Crystal record: Ti2Nb4Mo8AlAg (C2/m)

This crystal was modelled from TiNb2Mo4Al (R-3m; itself made from TiWMo2 by substitution) by replacing 50% of the Al by Ag in an ordered pattern.

How was it computed?
We optimised the atoms and lattice with plane-wave r2SCAN in our DFT code, keeping the symmetry. For comparison we relaxed it with the hybrid HSE06 (our DFT code) and PBEsol (our DFT code).

Computing times, on virtual CPUs of a shared AMD EPYC server
Method | k-points | One run
r2SCAN (our DFT code) | 8×8×5 | 3.4 min on 4 CPUs
r2SCAN (VASP) | 8×8×5 | not given
PBEsol (our DFT code) | 8×8×5 | 2.8 min on 2 CPUs
MS-B86bl (VASP) | 8×8×5 | not given
r2SCAN (our DFT code, second run) | 8×8×5 | 2 min on 2 CPUs
HSE06 (our DFT code) | 8×8×5 | 2.2 min on 16 CPUs
One run is the wall time to compute the 16-atom cell from scratch, at fixed geometry with those k-points, plus any analysis of its bands, orbitals and charges, which differs between methods.

HSE06 tends to make a metal's bands too wide and its moments too large, so a GGA is often nearer to measurement. The density of states is a broadened average over interpolated bands, and can be 20% or more from the value at the Fermi level itself. The k-mesh alone can make changes of about 3% in the density of states, so its trend here is hardly resolved. A review of the runs doubts the density of states, as the average over energy may be far from the value at the Fermi level itself, and can even change the other way.

Where are the atoms?
data_Ti2Nb4Mo8AlAg
_symmetry_space_group_name_H-M 'C2/m'
_symmetry_Int_Tables_number 12
_cell_length_a 14.942
_cell_length_b 4.508
_cell_length_c 7.814
_cell_angle_alpha 90
_cell_angle_beta 99.9
_cell_angle_gamma 90
loop_
_atom_site_label
_atom_site_fract_x
_atom_site_fract_y
_atom_site_fract_z
Ag1 0 0 0
Al1 0 0.5 0.5
Ti1 0.7495 0 0.2488
Nb1 0.3786 0 0.1282
Nb2 0.1219 0 0.3767
Mo1 0.0662 0 0.6865
Mo2 0.5682 0 0.1918
Mo3 0.189 0 0.0646
Mo4 0.3133 0 0.4381

What does the calculation predict?
Property | Method and value
Formation energy (eV/atom) | r2SCAN gives 0.056, HSE06 gives 0.099, PBEsol gives 0.042
Volume per atom (Å³) | r2SCAN gives 16.20, HSE06 gives 16.02, PBEsol gives 15.85
Bulk modulus (GPa) | PBEsol gives 209
Density of states within 0.4 eV of E_F (states/eV per atom) | r2SCAN gives 0.94, HSE06 gives 0.74, PBEsol gives 0.97

It has no band gap in r2SCAN, and the states at the Fermi level are mainly Mo d. It has none in HSE06 either.

What is known of its stability?
At 0 K, PBEsol finds no imaginary vibration at the zone centre. In r2SCAN it is unstable against its elements.